Relaxed structures: ScSiGeNbO8

In ScSiGeNbO8, every Sc atom was replaced by Al, Ti, Y or Lu. Each began in the structure of ScSiGeNbO8, and the atoms and the lattice relaxed within its symmetry.

ScSiGeNbO8 (I-4m2), relaxed in r2SCAN (VASP):
{"group": "I-4m2", "cell": {"a": 6.554, "c": 6.061}, "sites": [["Ge", "2d", 0, 0.5, 0.75], ["Nb", "2a", 0, 0, 0], ["O", "8i", 0, 0.1805, 0.3151], ["O", "8i", 0, 0.3016, 0.9394], ["Sc", "2c", 0, 0.5, 0.25], ["Si", "2b", 0, 0, 0.5]]}

AlSiGeNbO8 (I-4m2), relaxed in r2SCAN (VASP):
{"group": "I-4m2", "cell": {"a": 6.321, "c": 6.09}, "sites": [["Al", "2c", 0, 0.5, 0.25], ["Ge", "2d", 0, 0.5, 0.75], ["Nb", "2a", 0, 0, 0], ["O", "8i", 0, 0.1916, 0.3171], ["O", "8i", 0, 0.3048, 0.9456], ["Si", "2b", 0, 0, 0.5]]}

AlSiGeNbO8 (I-4m2), relaxed in PBEsol (VASP):
{"group": "I-4m2", "cell": {"a": 6.33, "c": 6.077}, "sites": [["Al", "2c", 0, 0.5, 0.25], ["Ge", "2d", 0, 0.5, 0.75], ["Nb", "2a", 0, 0, 0], ["O", "8i", 0, 0.1906, 0.3142], ["O", "8i", 0, 0.3055, 0.9478], ["Si", "2b", 0, 0, 0.5]]}

TiSiGeNbO8 (I-4m2), spin-polarized, relaxed in PBEsol (VASP):
{"group": "I-4m2", "cell": {"a": 6.509, "c": 5.99}, "sites": [["Ge", "2c", 0, 0.5, 0.25], ["Nb", "2a", 0, 0, 0], ["O", "8i", 0, 0.1821, 0.689], ["O", "8i", 0, 0.3103, 0.0467], ["Si", "2b", 0, 0, 0.5], ["Ti", "2d", 0, 0.5, 0.75]]}

YSiGeNbO8 (I-4m2), relaxed in r2SCAN (VASP):
{"group": "I-4m2", "cell": {"a": 6.728, "c": 6.089}, "sites": [["Ge", "2d", 0, 0.5, 0.75], ["Nb", "2a", 0, 0, 0], ["O", "8i", 0, 0.1737, 0.3142], ["O", "8i", 0, 0.2977, 0.9309], ["Si", "2b", 0, 0, 0.5], ["Y", "2c", 0, 0.5, 0.25]]}

YSiGeNbO8 (I-4m2), relaxed in PBEsol (VASP):
{"group": "I-4m2", "cell": {"a": 6.717, "c": 6.076}, "sites": [["Ge", "2d", 0, 0.5, 0.75], ["Nb", "2a", 0, 0, 0], ["O", "8i", 0, 0.174, 0.3118], ["O", "8i", 0, 0.2979, 0.9328], ["Si", "2b", 0, 0, 0.5], ["Y", "2c", 0, 0.5, 0.25]]}

LuSiGeNbO8 (I-4m2), relaxed in r2SCAN (VASP):
{"group": "I-4m2", "cell": {"a": 6.681, "c": 6.077}, "sites": [["Ge", "2c", 0, 0.5, 0.25], ["Lu", "2d", 0, 0.5, 0.75], ["Nb", "2a", 0, 0, 0], ["O", "8i", 0, 0.1754, 0.6856], ["O", "8i", 0, 0.2991, 0.066], ["Si", "2b", 0, 0, 0.5]]}

LuSiGeNbO8 (I-4m2), relaxed in PBEsol (VASP):
{"group": "I-4m2", "cell": {"a": 6.672, "c": 6.068}, "sites": [["Ge", "2d", 0, 0.5, 0.75], ["Lu", "2c", 0, 0.5, 0.25], ["Nb", "2a", 0, 0, 0], ["O", "8i", 0, 0.1757, 0.312], ["O", "8i", 0, 0.2992, 0.9356], ["Si", "2b", 0, 0, 0.5]]}

AlSiGeNbO8 (I-4m2), held on the lattice of ScSiGeNbO8, relaxed in r2SCAN (VASP):
{"group": "I-4m2", "cell": {"a": 6.554, "c": 6.061}, "sites": [["Al", "2d", 0, 0.5, 0.75], ["Ge", "2c", 0, 0.5, 0.25], ["Nb", "2a", 0, 0, 0], ["O", "8i", 0, 0.1854, 0.6853], ["O", "8i", 0, 0.3066, 0.0519], ["Si", "2b", 0, 0, 0.5]]}

AlSiGeNbO8 (I-4m2), held on the lattice of ScSiGeNbO8, relaxed in PBEsol (VASP):
{"group": "I-4m2", "cell": {"a": 6.545, "c": 6.049}, "sites": [["Al", "2d", 0, 0.5, 0.75], ["Ge", "2c", 0, 0.5, 0.25], ["Nb", "2a", 0, 0, 0], ["O", "8i", 0, 0.1851, 0.6878], ["O", "8i", 0, 0.3068, 0.0502], ["Si", "2b", 0, 0, 0.5]]}
